Relaxed structures: AuSi15C16

A second Au atom was put on Si sites at different distances from the first, in Au-doped SiC. All runs used one cell of 32 atoms, in which the atoms and the lattice relaxed.

AuSi15C16 (Cm), spin-polarized, relaxed in r2SCAN (our DFT code):
{"group": "Cm", "cell": {"a": 10.207, "b": 12.406, "c": 7.411, "beta": 133.51}, "sites": [["Au", "2a", 0.3272, 0, 0.6665], ["C", "2a", 0.1193, 0, 0.667], ["C", "2a", 0.1416, 0.5, 0.6658], ["C", "2a", 0.2145, 0, 0.2916], ["C", "2a", 0.2223, 0.5, 0.3303], ["C", "4b", 0.1442, 0.249, 0.6659], ["C", "4b", 0.2294, 0.2487, 0.3371], ["C", "4b", 0.3936, 0.1264, 0.1651], ["C", "4b", 0.3957, 0.3752, 0.1691], ["C", "4b", 0.4723, 0.3745, 0.8304], ["C", "4b", 0.4965, 0.1399, 0.855], ["Si", "2a", 0.3304, 0.5, 0.6657], ["Si", "2a", 0.4092, 0.5, 0.3293], ["Si", "2a", 0.4148, 0, 0.3274], ["Si", "4b", 0.0794, 0.1262, 0.1638], ["Si", "4b", 0.0829, 0.3733, 0.1706], ["Si", "4b", 0.1615, 0.1267, 0.8348], ["Si", "4b", 0.169, 0.3733, 0.8358], ["Si", "4b", 0.3304, 0.2502, 0.6661], ["Si", "4b", 0.4154, 0.2502, 0.3344]]}

AuSi15C16 (Cm), spin-polarized, relaxed in PBEsol (our DFT code):
{"group": "Cm", "cell": {"a": 10.199, "b": 12.395, "c": 7.406, "beta": 133.51}, "sites": [["Au", "2a", 0.3272, 0, 0.6666], ["C", "2a", 0.1204, 0, 0.6672], ["C", "2a", 0.1424, 0.5, 0.6659], ["C", "2a", 0.2156, 0, 0.2946], ["C", "2a", 0.2225, 0.5, 0.3304], ["C", "4b", 0.144, 0.2491, 0.6658], ["C", "4b", 0.2292, 0.249, 0.3366], ["C", "4b", 0.3937, 0.1264, 0.1654], ["C", "4b", 0.3956, 0.3753, 0.169], ["C", "4b", 0.4727, 0.3743, 0.8309], ["C", "4b", 0.4951, 0.1386, 0.8532], ["Si", "2a", 0.3307, 0.5, 0.6656], ["Si", "2a", 0.4095, 0.5, 0.3296], ["Si", "2a", 0.4151, 0, 0.3281], ["Si", "4b", 0.0797, 0.1262, 0.1645], ["Si", "4b", 0.0824, 0.3736, 0.17], ["Si", "4b", 0.1619, 0.1268, 0.8352], ["Si", "4b", 0.1689, 0.3735, 0.8355], ["Si", "4b", 0.33, 0.2497, 0.6657], ["Si", "4b", 0.4152, 0.2503, 0.3342]]}

AuSi15C16 (Cm), spin-polarized, relaxed in N12 (VASP):
{"group": "Cm", "cell": {"a": 10.089, "b": 12.27, "c": 7.329, "beta": 133.49}, "sites": [["Au", "2a", 0.174, 0.5, 0.3342], ["C", "2a", 0.278, 0, 0.6698], ["C", "2a", 0.2853, 0.5, 0.7092], ["C", "2a", 0.3579, 0, 0.3343], ["C", "2a", 0.3824, 0.5, 0.3326], ["C", "4b", 0.0028, 0.3601, 0.1447], ["C", "4b", 0.0281, 0.1258, 0.1694], ["C", "4b", 0.1041, 0.1247, 0.8305], ["C", "4b", 0.1064, 0.3735, 0.8349], ["C", "4b", 0.2705, 0.2512, 0.663], ["C", "4b", 0.356, 0.2511, 0.3344], ["Si", "2a", 0.0846, 0.5, 0.6725], ["Si", "2a", 0.0908, 0, 0.6706], ["Si", "2a", 0.1691, 0, 0.3343], ["Si", "4b", 0.0847, 0.2497, 0.6658], ["Si", "4b", 0.1698, 0.2504, 0.3342], ["Si", "4b", 0.3304, 0.1267, 0.1643], ["Si", "4b", 0.3385, 0.373, 0.1647], ["Si", "4b", 0.4173, 0.1266, 0.8298], ["Si", "4b", 0.4202, 0.3737, 0.8355]]}

AuSi7C8 (Cm), close pair, relaxed in r2SCAN (our DFT code):
{"group": "Cm", "cell": {"a": 10.376, "b": 12.39, "c": 7.456, "beta": 133.52}, "sites": [["Au", "4b", 0.0434, 0.3856, 0.3201], ["C", "2a", 0.3474, 0, 0.1226], ["C", "2a", 0.4078, 0.5, 0.1732], ["C", "2a", 0.4744, 0.5, 0.8273], ["C", "2a", 0.4835, 0, 0.8415], ["C", "4b", 0.1503, 0.1263, 0.666], ["C", "4b", 0.1568, 0.3754, 0.6999], ["C", "4b", 0.2311, 0.1263, 0.3379], ["C", "4b", 0.259, 0.3736, 0.3387], ["C", "4b", 0.3857, 0.2575, 0.1498], ["C", "4b", 0.4815, 0.2515, 0.8355], ["Si", "2a", 0.1937, 0, 0.1638], ["Si", "2a", 0.2209, 0.5, 0.1695], ["Si", "2a", 0.2891, 0, 0.8232], ["Si", "2a", 0.2967, 0.5, 0.8388], ["Si", "4b", 0.0442, 0.127, 0.3345], ["Si", "4b", 0.2107, 0.2488, 0.1653], ["Si", "4b", 0.2945, 0.2496, 0.8299], ["Si", "4b", 0.4598, 0.1252, 0.6722], ["Si", "4b", 0.4663, 0.3747, 0.6702]]}

AuSi7C8 (Cm), close pair, relaxed in PBEsol (our DFT code):
{"group": "Cm", "cell": {"a": 10.355, "b": 12.382, "c": 7.449, "beta": 133.53}, "sites": [["Au", "4b", 0.2062, 0.1153, 0.6788], ["C", "2a", 0.2664, 0, 0.1593], ["C", "2a", 0.275, 0.5, 0.1722], ["C", "2a", 0.3426, 0.5, 0.8275], ["C", "2a", 0.3995, 0, 0.8746], ["C", "4b", 0.0191, 0.3736, 0.6618], ["C", "4b", 0.0942, 0.1247, 0.3029], ["C", "4b", 0.0997, 0.374, 0.3336], ["C", "4b", 0.2687, 0.2516, 0.1647], ["C", "4b", 0.3633, 0.2566, 0.8484], ["C", "4b", 0.4921, 0.3738, 0.6619], ["Si", "2a", 0.0301, 0, 0.8319], ["Si", "2a", 0.0558, 0.5, 0.8352], ["Si", "2a", 0.4539, 0.5, 0.1624], ["Si", "2a", 0.4597, 0, 0.1759], ["Si", "4b", 0.0398, 0.2514, 0.8351], ["Si", "4b", 0.2061, 0.373, 0.6654], ["Si", "4b", 0.2835, 0.3748, 0.3295], ["Si", "4b", 0.2902, 0.1254, 0.3284], ["Si", "4b", 0.4555, 0.2496, 0.17]]}

AuSi7C8 (Cm), close pair, relaxed in N12 (VASP):
{"group": "Cm", "cell": {"a": 10.273, "b": 12.258, "c": 7.372, "beta": 133.61}, "sites": [["Au", "4b", 0.2046, 0.1146, 0.6821], ["C", "2a", 0.2662, 0, 0.1574], ["C", "2a", 0.2766, 0.5, 0.1739], ["C", "2a", 0.3419, 0.5, 0.828], ["C", "2a", 0.4037, 0, 0.8744], ["C", "4b", 0.0194, 0.3733, 0.6613], ["C", "4b", 0.0946, 0.1249, 0.3003], ["C", "4b", 0.0991, 0.374, 0.333], ["C", "4b", 0.2688, 0.2518, 0.1645], ["C", "4b", 0.3651, 0.2575, 0.851], ["C", "4b", 0.4886, 0.3734, 0.6612], ["Si", "2a", 0.0287, 0, 0.8311], ["Si", "2a", 0.0584, 0.5, 0.8354], ["Si", "2a", 0.4549, 0.5, 0.1641], ["Si", "2a", 0.4593, 0, 0.173], ["Si", "4b", 0.0394, 0.2515, 0.835], ["Si", "4b", 0.2064, 0.373, 0.6655], ["Si", "4b", 0.2827, 0.3748, 0.329], ["Si", "4b", 0.2908, 0.1253, 0.3273], ["Si", "4b", 0.4557, 0.2495, 0.1711]]}

AuSi7C8 (P1), middle pair, relaxed in r2SCAN (our DFT code):
32
Lattice="4.7054 2.6552 5.1934 -4.6525 -2.7478 5.1939 3.0769 -5.3292 -5.1289" pbc="T T T"
C 1.495 -6.255 -3.179
Si 1.528 -4.44 -2.584
C -0.16 -7.221 -0.66
C 1.55 -4.28 -0.741
C 3.131 -1.758 -0.615
Si 3.105 -3.579 0.018
Si 1.543 -0.879 -0.02
Si 0.033 -3.584 0.098
Au 1.583 -6.189 0.208
C 1.393 -0.817 1.824
C 3.058 -3.811 1.892
C 4.794 -0.807 1.904
C -1.546 -6.317 2.033
C 0.027 -3.619 2.022
Si -1.541 -4.511 2.642
Si 0.008 -1.813 2.582
Si 1.54 -4.533 2.719
Si 4.649 -4.49 2.654
Si 1.548 0.844 2.662
Au 3.03 -1.801 2.772
C 0.232 -1.889 4.456
C 1.581 -4.525 4.642
C 1.582 0.832 4.586
C 4.704 0.845 4.597
C 3.208 -1.844 4.884
Si 0.025 -3.607 5.218
Si 3.138 1.743 5.206
Si 3.135 -3.642 5.322
Si 1.616 -0.936 5.284
C 1.589 -0.968 7.206
C -1.547 -1.036 7.449
Si 0.047 -1.872 7.886

AuSi7C8 (P1), middle pair, relaxed in PBEsol (our DFT code):
32
Lattice="4.6961 2.6514 5.1869 -4.6452 -2.7428 5.1886 3.0743 -5.3244 -5.1242" pbc="T T T"
C 1.5 -6.25 -3.183
Si 1.523 -4.441 -2.584
C -0.144 -7.206 -0.658
C 1.546 -4.29 -0.736
C 3.126 -1.762 -0.621
Si 3.1 -3.575 0.018
Si 1.547 -0.877 -0.022
Si 0.034 -3.582 0.099
Au 1.579 -6.189 0.209
C 1.405 -0.822 1.826
C 3.06 -3.786 1.895
C 4.774 -0.815 1.902
C -1.543 -6.312 2.031
C 0.026 -3.615 2.019
Si -1.539 -4.507 2.637
Si 0.009 -1.811 2.58
Si 1.542 -4.517 2.717
Si 4.645 -4.481 2.65
Si 1.547 0.842 2.661
Au 3.033 -1.801 2.769
C 0.21 -1.881 4.457
C 1.579 -4.519 4.636
C 1.579 0.832 4.58
C 4.698 0.842 4.591
C 3.192 -1.842 4.868
Si 0.02 -3.601 5.212
Si 3.134 1.741 5.198
Si 3.13 -3.641 5.315
Si 1.602 -0.932 5.279
C 1.585 -0.966 7.198
C -1.541 -1.025 7.43
Si 0.049 -1.87 7.878

AuSi7C8 (P1), middle pair, relaxed in N12 (VASP):
32
Lattice="4.6465 2.6102 5.1419 -4.584 -2.7188 5.1422 3.0386 -5.2626 -5.0661" pbc="T T T"
C 1.481 -6.185 -3.147
Si 1.499 -4.393 -2.565
C 1.53 -4.224 -0.745
C -0.126 -7.123 -0.648
C 3.097 -1.744 -0.614
Si 3.067 -3.542 0.017
Si 1.536 -0.863 -0.032
Si 0.045 -3.541 0.109
Au 1.586 -6.076 0.255
C 1.375 -0.806 1.789
C 3.025 -3.785 1.866
C 4.713 -0.821 1.884
C -1.517 -6.251 2.024
C 0.035 -3.585 2.008
Si 0.014 -1.796 2.55
Si -1.515 -4.466 2.614
Si 4.595 -4.446 2.631
Si 1.524 0.822 2.643
Si 1.529 -4.479 2.71
Au 2.951 -1.779 2.788
C 0.246 -1.881 4.399
C 1.567 0.809 4.541
C 1.58 -4.48 4.61
C 4.653 0.819 4.556
C 3.175 -1.835 4.869
Si 3.106 1.71 5.147
Si 0.034 -3.572 5.164
Si 1.595 -0.933 5.243
Si 3.116 -3.614 5.285
C 1.57 -0.977 7.143
C -1.518 -1.036 7.402
Si 0.052 -1.874 7.818

AuSi7C8 (Cm), far pair, relaxed in r2SCAN (our DFT code):
{"group": "Cm", "cell": {"a": 10.246, "b": 12.436, "c": 7.476, "beta": 133.14}, "sites": [["Au", "2a", 0.3211, 0, 0.6646], ["Au", "2a", 0.3505, 0.5, 0.6669], ["C", "2a", 0.0838, 0, 0.667], ["C", "2a", 0.134, 0.5, 0.6652], ["C", "2a", 0.2003, 0.5, 0.2719], ["C", "2a", 0.2128, 0, 0.2893], ["C", "4b", 0.1436, 0.2494, 0.6628], ["C", "4b", 0.2334, 0.251, 0.3434], ["C", "4b", 0.3957, 0.1268, 0.166], ["C", "4b", 0.3969, 0.3741, 0.1685], ["C", "4b", 0.4943, 0.1417, 0.8507], ["C", "4b", 0.4978, 0.3478, 0.8652], ["Si", "2a", 0.403, 0.5, 0.3172], ["Si", "2a", 0.4145, 0, 0.3265], ["Si", "4b", 0.0795, 0.3709, 0.1642], ["Si", "4b", 0.0842, 0.1287, 0.1738], ["Si", "4b", 0.1655, 0.1316, 0.8419], ["Si", "4b", 0.1697, 0.3731, 0.8352], ["Si", "4b", 0.3238, 0.2479, 0.6587], ["Si", "4b", 0.4157, 0.2505, 0.3354]]}

AuSi7C8 (Cm), far pair, relaxed in PBEsol (our DFT code):
{"group": "Cm", "cell": {"a": 10.228, "b": 12.422, "c": 7.464, "beta": 133.14}, "sites": [["Au", "2a", 0.1474, 0, 0.3318], ["Au", "2a", 0.1833, 0.5, 0.3369], ["C", "2a", 0.285, 0.5, 0.706], ["C", "2a", 0.298, 0, 0.7241], ["C", "2a", 0.3625, 0, 0.3347], ["C", "2a", 0.415, 0.5, 0.3325], ["C", "4b", 0.0035, 0.1508, 0.1362], ["C", "4b", 0.0079, 0.3613, 0.1524], ["C", "4b", 0.1034, 0.1259, 0.8317], ["C", "4b", 0.1041, 0.3732, 0.8335], ["C", "4b", 0.2671, 0.2489, 0.6577], ["C", "4b", 0.3567, 0.2505, 0.3372], ["Si", "2a", 0.0844, 0.5, 0.6722], ["Si", "2a", 0.0966, 0, 0.6828], ["Si", "4b", 0.0845, 0.2495, 0.6648], ["Si", "4b", 0.1762, 0.2525, 0.3413], ["Si", "4b", 0.3302, 0.1264, 0.1652], ["Si", "4b", 0.3339, 0.3682, 0.1574], ["Si", "4b", 0.4157, 0.3715, 0.8259], ["Si", "4b", 0.4208, 0.1289, 0.8362]]}

AuSi7C8 (Cm), far pair, relaxed in N12 (VASP):
{"group": "Cm", "cell": {"a": 10.137, "b": 12.276, "c": 7.399, "beta": 133.13}, "sites": [["Au", "2a", 0.1486, 0, 0.3307], ["Au", "2a", 0.1857, 0.5, 0.3392], ["C", "2a", 0.2877, 0.5, 0.7133], ["C", "2a", 0.2992, 0, 0.728], ["C", "2a", 0.3662, 0, 0.3351], ["C", "2a", 0.4176, 0.5, 0.3322], ["C", "4b", 0.0009, 0.155, 0.1332], ["C", "4b", 0.004, 0.358, 0.1475], ["C", "4b", 0.103, 0.1258, 0.8318], ["C", "4b", 0.104, 0.3732, 0.8341], ["C", "4b", 0.266, 0.249, 0.6561], ["C", "4b", 0.3571, 0.2507, 0.3383], ["Si", "2a", 0.0852, 0.5, 0.6734], ["Si", "2a", 0.0961, 0, 0.6822], ["Si", "4b", 0.0846, 0.2495, 0.6655], ["Si", "4b", 0.1776, 0.2533, 0.343], ["Si", "4b", 0.3299, 0.1268, 0.1646], ["Si", "4b", 0.3341, 0.368, 0.1577], ["Si", "4b", 0.4154, 0.3712, 0.8257], ["Si", "4b", 0.4203, 0.1294, 0.8356]]}
